Magnetic moments of Nd3Ni3Bi4 (I-43d)

The starting structure is Materials Project mp-1210154.

VASP relaxed the atoms and the lattice in PBE, with PBE PAW potentials (Ni_pv, Nd_3, Bi), a 520 eV cutoff, Gaussian smearing of 0.1 eV and 4×4×4 k-points along the computed cell's own vectors. The spins are collinear and spin–orbit coupling is left out, so no moment has an orbital part. An atom's moment is the part within a sphere round it, so the atoms' moments needn't add up to the cell's.

Computing times, on virtual CPUs of a shared Intel Xeon server
Method | k-points | Work | Runs | Total CPU time
PBE (VASP) | 4×4×4 | 1 cell of 20 atoms, relaxed | 4 | 3.7 h
A total includes any relaxation, mostly from another method's geometry, and further runs for band edges, spin states, other properties or references, whose cells and meshes can differ.

The 4f electrons of Nd are frozen in the core, as in Nd³⁺, so no computed moment includes theirs. By Hund's rules the free ion has 3.27 μB, from spin and orbit together, and a crystal's field can lower that. The PBE formation energy is against the pure elements, each relaxed by the same method, and has no fitted corrections. In a test on known compounds, such values lay typically 0.05 eV per atom from measured enthalpies, and over 0.18 in one case of ten. It doesn't show whether the crystal is stable against other compounds.

Net spin moment of the 20-atom cell, without the 4f electrons of Nd: PBE gives 0.00 μB
Formation energy: PBE gives −0.587 eV/atom
Volume: PBE gives 24.01 Å³ per atom

In PBE the state given has no atom with a moment of 0.1 μB or more, and no gap or one of under 0.1 eV. Its spins started with sizes of 1.5 μB on Ni. The crystal was first relaxed from a start with parallel spins, and two other patterns of signs were then tried at that geometry. Both ended with much the same moments as the first. An order that wasn't tried may lie lower. The relaxation kept the symmetry of the atoms and their starting spins. Any distortions of under 0.02 Å were then averaged out.

The crystal is cubic, I-43d (No. 220), with a = 9.867 Å. These and the sites are of the conventional cell, and the computed one has 20 atoms.

Element | Site | Position | Spin moment in PBE, without the 4f electrons of Nd (μB)
Ni | 12a | 0, 1/4, 0.3750 | 0.00
Nd | 12b | 0, 1/4, 0.8750 | 0.00
Bi | 16c | 0.1732, 0.1732, 0.1732 | 0.00